Crystal record: RuMo2Ag (P4/mmm)

RuMo2Ag was modelled from WMo2Ag (Cmmm; itself made from Mo by substitution) by replacing W by Ru.

Method
PBE: plane-wave DFT (GPAW), gave the structure
PET-MAD-S 1.6: machine-learned potential, relaxed for itself
r2SCAN: meta-GGA DFT (VASP), relaxed for itself

Computing times, on virtual CPUs of a shared server
Method | k-points | One run
PBE (GPAW) | 14×14×4 | 96 s on 2 CPUs
r2SCAN (VASP) | 14×14×4 | not given
PET-MAD-S 1.6 | n/a | under 1 s on 1 CPU
One run is the wall time to compute the 4-atom cell from scratch, at fixed geometry with those k-points, plus any analysis of its bands, orbitals and charges, which differs between methods.

The cell's proportions changed by 37% as it relaxed. The density of states is a broadened average over interpolated bands, and can be 20% or more from the value at the Fermi level itself. The Fermi velocity is from interpolated bands, which at times puts it 10 to 20% too low.

Structure
data_RuMo2Ag
_symmetry_space_group_name_H-M 'P4/mmm'
_symmetry_Int_Tables_number 123
_cell_length_a 2.76
_cell_length_b 2.76
_cell_length_c 8.229
_cell_angle_alpha 90
_cell_angle_beta 90
_cell_angle_gamma 90
loop_
_atom_site_label
_atom_site_fract_x
_atom_site_fract_y
_atom_site_fract_z
Mo1 0.5 0.5 0.2726
Ag1 0 0 0
Ru1 0 0 0.5

Properties
Formation energy (eV/atom): PBE gives 0.264, PET-MAD-S 1.6 gives 0.333
Volume per atom (Å³): PBE gives 15.67, PET-MAD-S 1.6 gives 15.52, r2SCAN gives 15.49
Bulk modulus (GPa): PET-MAD-S 1.6 gives 204
Density of states at E_F (states/eV per atom): PBE gives 0.91, r2SCAN gives 0.81
Highest phonon at Γ (cm⁻¹): PBE gives 200, PET-MAD-S 1.6 gives 220, r2SCAN gives 210
Mean Fermi velocity (10⁵ m/s): PBE gives 4.5, r2SCAN gives 5.0

It has no band gap in PBE, and the states at the Fermi level are mainly Mo d and Ru d.

Stability
At 0 K, PBE finds no imaginary vibration at the zone centre. In PBE it is unstable against its elements.